C4HP5 (P21/c)

This crystal was modelled from C4HN5 (P21/c) by replacing N by P.

Method
The geometry is from r2SCAN+D3(BJ) (our DFT code, 500 eV cutoff) under symmetry constraints. Values from rVV10 (our DFT code) follow a separate relaxation.

Computing times, on virtual CPUs of a shared Intel Xeon server
Method | k-points | One run
r2SCAN+D3(BJ) (our DFT code) | 3×2×3 | 96 s on 2 CPUs
r2SCAN+D3(BJ) (VASP) | 3×2×3 | not given
rVV10 (our DFT code) | 3×2×3 | 69 s on 2 CPUs
r2SCAN (Quantum ESPRESSO) | 3×2×3 | not given
HISS (our DFT code) | 2×2×2 | 2.9 min on 2 CPUs
HSE06+D3(BJ) (VASP) | 2×2×2 | not given
One run is the wall time to compute the 40-atom cell from scratch, at fixed geometry with those k-points, plus any analysis of its bands, orbitals and charges, which differs between methods. Semilocal runs correct the energies, forces and stresses of HISS (our DFT code) and HSE06+D3(BJ) (VASP) for a coarse k-mesh, and a single run's time leaves them out.

An atom moved by 1.3 Å as the cell relaxed, so its bonds may not be those that it was built with. The cell's proportions changed by 53% as it relaxed. The formation energy's elemental references include diamond-cubic C and orthorhombic P. A review of the runs doubts the band gap, as a missing or small moment may come from starting with too little spin, or none.

Structure
data_C4HP5
_symmetry_space_group_name_H-M 'P21/c'
_symmetry_Int_Tables_number 14
_cell_length_a 7.955
_cell_length_b 9.657
_cell_length_c 9.265
_cell_angle_alpha 90
_cell_angle_beta 90.3
_cell_angle_gamma 90
loop_
_atom_site_label
_atom_site_fract_x
_atom_site_fract_y
_atom_site_fract_z
H1 0.689 0.0536 0.0755
C1 0.0279 0.1226 0.2098
C2 0.1619 0.0698 0.2978
C3 0.1174 0.6801 0.2421
C4 0.1772 0.0791 0.4458
P1 0.0422 0.1107 0.0106
P2 0.316 0.0705 0.007
P3 0.6601 0.4814 0.276
P4 0.6978 0.2362 0.2983
P5 0.2309 0.415 0.109

Properties
Property | Method and value
Formation energy (eV/atom) | r2SCAN+D3(BJ) gives 0.602, rVV10 gives 0.518
Volume per atom (Å³) | r2SCAN+D3(BJ) gives 17.79, rVV10 gives 18.24
Bulk modulus (GPa) | rVV10 gives 11
Shear modulus (GPa) | rVV10 gives 5

It has no band gap in r2SCAN+D3(BJ). It has none in HISS or HSE06+D3(BJ) either. The machine-learned potential PET-OMAD-S+D3(BJ) has no result, as its relaxation didn't settle in 90 steps.

Stability
At 0 K, rVV10 finds no imaginary vibration at the zone centre. In r2SCAN+D3(BJ) it is unstable against its elements.